Relaxed structures: CuAlS2

In CuAlS2, one Al atom in 10 was replaced by Cr, Ag or Bi. All runs used one cell of 40 atoms, in which the atoms and the lattice relaxed.

Cr substituting for Al in CuAlS2 (I-42d), 1 in 10, spin-polarized, relaxed in r2SCAN:
{"group": "I-4", "cell": {"a": 11.786, "c": 10.592}, "sites": [["Al", "2d", 0, 0.5, 0.75], ["Al", "8g", 0.1008, 0.698, 0.4999], ["Al", "8g", 0.1011, 0.2003, 0.2537], ["Cr", "2a", 0, 0, 0], ["Cu", "2b", 0, 0, 0.5], ["Cu", "2c", 0, 0.5, 0.25], ["Cu", "8g", 0.0968, 0.7065, 0.9951], ["Cu", "8g", 0.0999, 0.2015, 0.7458], ["S", "8g", 0.0487, 0.3535, 0.6228], ["S", "8g", 0.0489, 0.846, 0.3773], ["S", "8g", 0.05, 0.8531, 0.8661], ["S", "8g", 0.0516, 0.3472, 0.126], ["S", "8g", 0.2493, 0.2507, 0.8769]]}

Cr substituting for Al in CuAlS2 (I-42d), 1 in 10, spin-polarized, relaxed in PBEsol:
{"group": "I-4", "cell": {"a": 11.687, "c": 10.558}, "sites": [["Al", "2d", 0, 0.5, 0.75], ["Al", "8g", 0.1004, 0.6981, 0.4999], ["Al", "8g", 0.101, 0.1997, 0.253], ["Cr", "2a", 0, 0, 0], ["Cu", "2b", 0, 0, 0.5], ["Cu", "2c", 0, 0.5, 0.25], ["Cu", "8g", 0.0968, 0.7067, 0.9957], ["Cu", "8g", 0.1, 0.2015, 0.7465], ["S", "8g", 0.048, 0.8533, 0.8684], ["S", "8g", 0.0496, 0.3483, 0.1259], ["S", "8g", 0.0501, 0.8484, 0.3769], ["S", "8g", 0.0514, 0.3524, 0.6228], ["S", "8g", 0.2485, 0.249, 0.8767]]}

Ag substituting for Al in CuAlS2 (I-42d), 1 in 10, relaxed in r2SCAN:
{"group": "I-4", "cell": {"a": 11.884, "c": 10.525}, "sites": [["Ag", "2a", 0, 0, 0], ["Al", "2d", 0, 0.5, 0.75], ["Al", "8g", 0.103, 0.1993, 0.2525], ["Al", "8g", 0.1034, 0.6999, 0.4982], ["Cu", "2b", 0, 0, 0.5], ["Cu", "2c", 0, 0.5, 0.25], ["Cu", "8g", 0.0979, 0.7, 0.9957], ["Cu", "8g", 0.0988, 0.2032, 0.7472], ["S", "8g", 0.0445, 0.3526, 0.6222], ["S", "8g", 0.0486, 0.8468, 0.3755], ["S", "8g", 0.0526, 0.3476, 0.1266], ["S", "8g", 0.054, 0.8408, 0.8628], ["S", "8g", 0.248, 0.7504, 0.1218]]}

Ag substituting for Al in CuAlS2 (I-42d), 1 in 10, relaxed in PBEsol:
{"group": "I-4", "cell": {"a": 11.789, "c": 10.488}, "sites": [["Ag", "2a", 0, 0, 0], ["Al", "2d", 0, 0.5, 0.75], ["Al", "8g", 0.1028, 0.1986, 0.2517], ["Al", "8g", 0.1033, 0.7002, 0.4983], ["Cu", "2b", 0, 0, 0.5], ["Cu", "2c", 0, 0.5, 0.25], ["Cu", "8g", 0.098, 0.6995, 0.9967], ["Cu", "8g", 0.0994, 0.2031, 0.7472], ["S", "8g", 0.0469, 0.3514, 0.6222], ["S", "8g", 0.0498, 0.8493, 0.3751], ["S", "8g", 0.0506, 0.3487, 0.1266], ["S", "8g", 0.052, 0.8405, 0.8651], ["S", "8g", 0.2464, 0.7511, 0.1225]]}

Bi substituting for Al in CuAlS2 (I-42d), 1 in 10, relaxed in r2SCAN:
{"group": "I-4", "cell": {"a": 11.91, "c": 10.652}, "sites": [["Al", "2d", 0, 0.5, 0.75], ["Al", "8g", 0.1033, 0.6983, 0.4989], ["Al", "8g", 0.1052, 0.2055, 0.2599], ["Bi", "2a", 0, 0, 0], ["Cu", "2b", 0, 0, 0.5], ["Cu", "2c", 0, 0.5, 0.25], ["Cu", "8g", 0.0959, 0.6977, 0.9982], ["Cu", "8g", 0.1035, 0.2018, 0.741], ["S", "8g", 0.0435, 0.3541, 0.6212], ["S", "8g", 0.047, 0.8451, 0.3777], ["S", "8g", 0.0534, 0.3471, 0.1282], ["S", "8g", 0.0585, 0.8308, 0.8497], ["S", "8g", 0.2458, 0.7534, 0.1188]]}

Bi substituting for Al in CuAlS2 (I-42d), 1 in 10, relaxed in PBEsol:
{"group": "I-4", "cell": {"a": 11.816, "c": 10.62}, "sites": [["Al", "2d", 0, 0.5, 0.75], ["Al", "8g", 0.1033, 0.6986, 0.4991], ["Al", "8g", 0.1049, 0.2054, 0.2596], ["Bi", "2a", 0, 0, 0], ["Cu", "2b", 0, 0, 0.5], ["Cu", "2c", 0, 0.5, 0.25], ["Cu", "8g", 0.0956, 0.6978, 0.9987], ["Cu", "8g", 0.1041, 0.202, 0.741], ["S", "8g", 0.0459, 0.353, 0.6211], ["S", "8g", 0.0481, 0.8475, 0.3776], ["S", "8g", 0.0515, 0.3484, 0.1281], ["S", "8g", 0.0572, 0.829, 0.85], ["S", "8g", 0.2438, 0.7544, 0.1192]]}
